Computed properties of Sn3HgMg4S6Te2 (I4mm)

Sn3HgMg4S6Te2 was modelled from Pb2Cd2S3Te (P4mm; itself made from PbS by substitution) by replacing Pb by Hg, then replacing Cd by Mg, then replacing 75% of the Hg by Sn in an ordered pattern.

Method
r2SCAN: meta-GGA DFT (VASP), gave the structure
PBEsol: plane-wave DFT (VASP), relaxed for itself
PET-OMat-S: machine-learned potential, relaxed for itself

Computing times, on virtual CPUs of a shared Intel Xeon server
Method | k-points | One run
r2SCAN (VASP) | 6×6×6 | 3.2 min on 6 CPUs
PBEsol (VASP) | 6×6×6 | 5.3 min on 2 CPUs
PET-OMat-S | n/a | under 1 s on 1 CPU
One run is the wall time to compute the 16-atom cell from scratch, at fixed geometry with those k-points, plus any analysis of its bands, orbitals and charges, which differs between methods.

A machine-learned potential finds that this structure, once disturbed, distorts and gains at least 34 meV per atom. The formation energy's elemental references include the S8 molecule. The density of states is a broadened average over interpolated bands, and can be 20% or more from the value at the Fermi level itself.

Structure
The crystal is tetragonal (I4mm). Its primitive cell in extended XYZ format, in Å:
16
Lattice="-3.9154 3.9154 0 -3.9154 -3.9154 0 3.9154 0 12.8058" pbc="T T T"
S -1.958 -1.958 7.275
S -1.958 1.958 7.228
S 0 0 9.735
S -3.915 0 9.735
S -1.958 1.958 12.27
S -1.958 -1.958 12.377
Mg -3.915 0 12.164
Mg 0 0 12.164
Mg -1.958 -1.958 9.756
Mg -1.958 1.958 9.684
Te 0 0 3.427
Te -3.915 0 3.427
Sn -1.958 -1.958 2.355
Sn 0 0 6.886
Sn -3.915 0 6.886
Hg -1.958 1.958 2.688

Properties
Property | Method and value
Formation energy (eV/atom) | r2SCAN gives −0.816, PBEsol gives −0.745, PET-OMat-S gives −0.714
Volume per atom (Å³) | r2SCAN gives 24.54, PBEsol gives 23.53, PET-OMat-S gives 25.17
Density of states within 0.4 eV of E_F (states/eV per atom) | r2SCAN gives 0.11, PBEsol gives 0.13

It has no band gap in r2SCAN, and the states at the Fermi level are mainly Te p, S p and Sn s.

Stability
At 0 K, PET-OMat-S finds it unstable, with imaginary vibration at the zone centre (down to 53i cm⁻¹).